Relaxed structures: WCl4

In WCl4, a fraction x of the W atoms was replaced by Nb. Every composition used one cell of 10 atoms with 2 of these sites, and the atoms and the lattice relaxed.

WCl4 (C2/m), relaxed in r2SCAN+D3(BJ) (VASP):
{"group": "C2/m", "cell": {"a": 11.761, "b": 6.44, "c": 8.099, "beta": 131.21}, "sites": [["Cl", "4i", 0.1838, 0.5, 0.1552], ["Cl", "4i", 0.2202, 0, 0.1856], ["Cl", "8j", 0.0272, 0.2383, 0.306], ["W", "4g", 0, 0.2039, 0]]}

WCl4 (C2/m), relaxed in rev-vdW-DF2 (VASP):
{"group": "C2/m", "cell": {"a": 11.668, "b": 6.449, "c": 8.122, "beta": 131.52}, "sites": [["Cl", "4i", 0.1866, 0.5, 0.1551], ["Cl", "4i", 0.2231, 0, 0.1852], ["Cl", "8j", 0.0305, 0.2383, 0.3092], ["W", "4g", 0, 0.2057, 0]]}

WCl4 (C2/m), relaxed in SCAN+rVV10 (VASP):
{"group": "C2/m", "cell": {"a": 11.749, "b": 6.428, "c": 8.096, "beta": 131.46}, "sites": [["Cl", "4i", 0.1844, 0.5, 0.1571], ["Cl", "4i", 0.2207, 0, 0.1875], ["Cl", "8j", 0.0269, 0.2384, 0.3053], ["W", "4g", 0, 0.2035, 0]]}

WCl4 (C2/m), relaxed in LDA (SIESTA):
{"group": "C2/m", "cell": {"a": 10.944, "b": 6.328, "c": 7.818, "beta": 132.15}, "sites": [["Cl", "4i", 0.1984, 0.5, 0.1595], ["Cl", "4i", 0.2348, 0, 0.1889], ["Cl", "8j", 0.0382, 0.2386, 0.323], ["W", "4g", 0, 0.2097, 0]]}

NbWCl8 (C2), relaxed in rev-vdW-DF2 (VASP):
{"group": "C2", "cell": {"a": 11.647, "b": 6.626, "c": 8.139, "beta": 132.0}, "sites": [["Cl", "4c", 0.0329, 0.7599, 0.31], ["Cl", "4c", 0.0339, 0.2441, 0.3139], ["Cl", "4c", 0.1902, 0.5059, 0.1571], ["Cl", "4c", 0.2219, 0.9933, 0.1833], ["Nb", "2a", 0, 0.2106, 0], ["W", "2a", 0, 0.7829, 0]]}

NbWCl8 (C2), relaxed in SCAN+rVV10 (VASP):
{"group": "C2", "cell": {"a": 11.665, "b": 6.609, "c": 8.102, "beta": 131.77}, "sites": [["Cl", "4c", 0.0312, 0.7596, 0.308], ["Cl", "4c", 0.0333, 0.2447, 0.3136], ["Cl", "4c", 0.1885, 0.5062, 0.1567], ["Cl", "4c", 0.2199, 0.9929, 0.1823], ["Nb", "2a", 0, 0.2089, 0], ["W", "2a", 0, 0.7843, 0]]}

NbWCl8 (C2), relaxed in LDA (SIESTA):
{"group": "C2", "cell": {"a": 10.993, "b": 6.481, "c": 7.833, "beta": 132.34}, "sites": [["Cl", "4c", 0.038, 0.7595, 0.3216], ["Cl", "4c", 0.0403, 0.2439, 0.3274], ["Cl", "4c", 0.2006, 0.5054, 0.1616], ["Cl", "4c", 0.2325, 0.9938, 0.1871], ["Nb", "2a", 0, 0.2133, 0], ["W", "2a", 0, 0.7815, 0]]}

NbCl4 (C2/m), relaxed in r2SCAN+D3(BJ) (VASP) (doubtful):
{"group": "C2/m", "cell": {"a": 11.726, "b": 6.796, "c": 8.155, "beta": 131.78}, "sites": [["Cl", "4i", 0.1896, 0.5, 0.1588], ["Cl", "4i", 0.2169, 0, 0.181], ["Cl", "8j", 0.03, 0.2448, 0.3087], ["Nb", "4g", 0, 0.2194, 0]]}

NbCl4 (C2/m), relaxed in rev-vdW-DF2 (VASP):
{"group": "C2/m", "cell": {"a": 11.664, "b": 6.798, "c": 8.159, "beta": 131.86}, "sites": [["Cl", "4i", 0.1914, 0.5, 0.1584], ["Cl", "4i", 0.2187, 0, 0.1804], ["Cl", "8j", 0.0319, 0.2448, 0.3109], ["Nb", "4g", 0, 0.2201, 0]]}

NbCl4 (C2/m), relaxed in LDA (SIESTA):
{"group": "C2/m", "cell": {"a": 11.028, "b": 6.641, "c": 7.847, "beta": 132.26}, "sites": [["Cl", "4i", 0.2021, 0.5, 0.1639], ["Cl", "4i", 0.2296, 0, 0.1846], ["Cl", "8j", 0.0374, 0.2456, 0.324], ["Nb", "4g", 0, 0.2212, 0]]}
